Relaxed structures: Ti3Cu4

In Ti3Cu4, every Cu atom was replaced by Al, Co or Ru. Each began in the structure of Ti3Cu4, and the atoms and the lattice relaxed within its symmetry.

Ti3Cu4 (I4/mmm), spin-polarized, relaxed in AM05 (VASP):
{"group": "I4/mmm", "cell": {"a": 3.097, "c": 19.664}, "sites": [["Cu", "4e", 0, 0, 0.1344], ["Cu", "4e", 0, 0, 0.4296], ["Ti", "2a", 0, 0, 0], ["Ti", "4e", 0, 0, 0.2926]]}

Ti3Cu4 (I4/mmm), spin-polarized, relaxed in BEEF-vdW (VASP):
{"group": "I4/mmm", "cell": {"a": 3.154, "c": 20.03}, "sites": [["Cu", "4e", 0, 0, 0.1354], ["Cu", "4e", 0, 0, 0.4296], ["Ti", "2a", 0, 0, 0], ["Ti", "4e", 0, 0, 0.2919]]}

Ti3Al4 (I4/mmm), relaxed in r2SCAN (VASP):
{"group": "I4/mmm", "cell": {"a": 2.97, "c": 25.605}, "sites": [["Al", "4e", 0, 0, 0.14], ["Al", "4e", 0, 0, 0.4301], ["Ti", "2a", 0, 0, 0], ["Ti", "4e", 0, 0, 0.2894]]}

Ti3Al4 (I4/mmm), relaxed in PBEsol (Quantum ESPRESSO):
{"group": "I4/mmm", "cell": {"a": 2.931, "c": 26.039}, "sites": [["Al", "4e", 0, 0, 0.1413], ["Al", "4e", 0, 0, 0.4306], ["Ti", "2a", 0, 0, 0], ["Ti", "4e", 0, 0, 0.2884]]}

Ti3Al4 (I4/mmm), relaxed in AM05 (VASP):
{"group": "I4/mmm", "cell": {"a": 2.942, "c": 25.804}, "sites": [["Al", "4e", 0, 0, 0.141], ["Al", "4e", 0, 0, 0.4305], ["Ti", "2a", 0, 0, 0], ["Ti", "4e", 0, 0, 0.2886]]}

Ti3Al4 (I4/mmm), relaxed in BEEF-vdW (VASP):
{"group": "I4/mmm", "cell": {"a": 2.956, "c": 26.159}, "sites": [["Al", "4e", 0, 0, 0.1406], ["Al", "4e", 0, 0, 0.4303], ["Ti", "2a", 0, 0, 0], ["Ti", "4e", 0, 0, 0.289]]}

Ti3Co4 (I4/mmm), spin-polarized, relaxed in AM05 (VASP):
{"group": "I4/mmm", "cell": {"a": 2.957, "c": 20.003}, "sites": [["Co", "4e", 0, 0, 0.1389], ["Co", "4e", 0, 0, 0.4321], ["Ti", "2a", 0, 0, 0], ["Ti", "4e", 0, 0, 0.2949]]}

Ti3Co4 (I4/mmm), spin-polarized, relaxed in BEEF-vdW (VASP):
{"group": "I4/mmm", "cell": {"a": 3.006, "c": 20.527}, "sites": [["Co", "4e", 0, 0, 0.1382], ["Co", "4e", 0, 0, 0.4314], ["Ti", "2a", 0, 0, 0], ["Ti", "4e", 0, 0, 0.2944]]}

Ti3Ru4 (I4/mmm), relaxed in r2SCAN (VASP):
{"group": "I4/mmm", "cell": {"a": 3.068, "c": 21.713}, "sites": [["Ru", "4e", 0, 0, 0.148], ["Ru", "4e", 0, 0, 0.4334], ["Ti", "2a", 0, 0, 0], ["Ti", "4e", 0, 0, 0.2901]]}

Ti3Ru4 (I4/mmm), relaxed in PBEsol (Quantum ESPRESSO):
{"group": "I4/mmm", "cell": {"a": 3.039, "c": 21.503}, "sites": [["Ru", "4e", 0, 0, 0.1476], ["Ru", "4e", 0, 0, 0.4333], ["Ti", "2a", 0, 0, 0], ["Ti", "4e", 0, 0, 0.2889]]}

Ti3Ru4 (I4/mmm), relaxed in AM05 (VASP):
{"group": "I4/mmm", "cell": {"a": 3.036, "c": 21.465}, "sites": [["Ru", "4e", 0, 0, 0.1475], ["Ru", "4e", 0, 0, 0.4333], ["Ti", "2a", 0, 0, 0], ["Ti", "4e", 0, 0, 0.2888]]}

Ti3Ru4 (I4/mmm), relaxed in BEEF-vdW (VASP):
{"group": "I4/mmm", "cell": {"a": 3.084, "c": 21.856}, "sites": [["Ru", "4e", 0, 0, 0.1483], ["Ru", "4e", 0, 0, 0.4336], ["Ti", "2a", 0, 0, 0], ["Ti", "4e", 0, 0, 0.2892]]}

Ti3Ru4 (I4/mmm), held on the lattice of Ti3Cu4, relaxed in r2SCAN (VASP):
{"group": "I4/mmm", "cell": {"a": 3.116, "c": 19.821}, "sites": [["Ru", "4e", 0, 0, 0.1486], ["Ru", "4e", 0, 0, 0.4326], ["Ti", "2a", 0, 0, 0], ["Ti", "4e", 0, 0, 0.2892]]}

Ti3Ru4 (I4/mmm), held on the lattice of Ti3Cu4, relaxed in PBEsol (Quantum ESPRESSO):
{"group": "I4/mmm", "cell": {"a": 3.096, "c": 19.595}, "sites": [["Ru", "4e", 0, 0, 0.148], ["Ru", "4e", 0, 0, 0.4326], ["Ti", "2a", 0, 0, 0], ["Ti", "4e", 0, 0, 0.2884]]}

Ti3Ru4 (I4/mmm), held on the lattice of Ti3Cu4, relaxed in AM05 (VASP):
{"group": "I4/mmm", "cell": {"a": 3.097, "c": 19.662}, "sites": [["Ru", "4e", 0, 0, 0.1478], ["Ru", "4e", 0, 0, 0.4326], ["Ti", "2a", 0, 0, 0], ["Ti", "4e", 0, 0, 0.2883]]}

Ti3Ru4 (I4/mmm), held on the lattice of Ti3Cu4, relaxed in BEEF-vdW (VASP):
{"group": "I4/mmm", "cell": {"a": 3.154, "c": 20.03}, "sites": [["Ru", "4e", 0, 0, 0.1488], ["Ru", "4e", 0, 0, 0.4328], ["Ti", "2a", 0, 0, 0], ["Ti", "4e", 0, 0, 0.289]]}
